Crystal record: YAlN2 (P-4m2)

This crystal was built from GaAlN2 (P-4m2) by replacing Ga by Y.

PBEsol: plane-wave DFT (VASP), gave the structure
HSE06@PBE: hybrid DFT (GPAW), at the PBEsol geometry
PET-MAD-S 1.6: machine-learned potential, relaxed for itself
MS2: meta-GGA DFT (GPAW), at the PBEsol geometry

Computing times, on virtual CPUs of a shared server
Method | k-points | One run
PBEsol (VASP) | 12×12×9 | not given
MS2 (GPAW) | 12×12×9 | 4.6 min on 6 CPUs
HSE06@PBE (GPAW) | 7×7×5 | 3 min on 4 CPUs
PET-MAD-S 1.6 | n/a | under 1 s on 1 CPU
One run is the wall time to compute the 4-atom cell from scratch, at fixed geometry with those k-points, plus any analysis of its bands, orbitals and charges, which differs between methods.

The HSE06@PBE k-mesh misses a band edge, which was reached by a step of 0.08 eV along the PBEsol bands.

{"space_group": "P-4m2 (No. 115)", "abc_angstrom": [3.405, 3.405, 4.783], "angles": [90, 90, 90], "sites": [["N", "2g", 0, 0.5, 0.2959], ["Al", "1c", 0.5, 0.5, 0.5], ["Y", "1a", 0, 0, 0]]}

Y has 4 N at 2.21 Å; Al has 4 N at 1.96 Å.

At 0 K, PET-MAD-S 1.6 finds no imaginary vibration in a supercell of 32 atoms.

Property | Method and value
Band gap (eV) | PBEsol gives 0.78, HSE06@PBE gives 1.99, MS2 gives 1.02
Formation energy (eV/atom) | PBEsol gives −1.316, PET-MAD-S 1.6 gives −1.452
Volume per atom (Å³) | PBEsol gives 13.86, PET-MAD-S 1.6 gives 13.99
Bulk modulus (GPa) | PET-MAD-S 1.6 gives 146
Harmonic-mean electron mass (m_e) | PBEsol gives 0.286, MS2 gives 0.276
Harmonic-mean hole mass (m_e) | PBEsol gives 1.14, MS2 gives 1.22

In PBEsol the gap is indirect; the valence edge is mainly N p.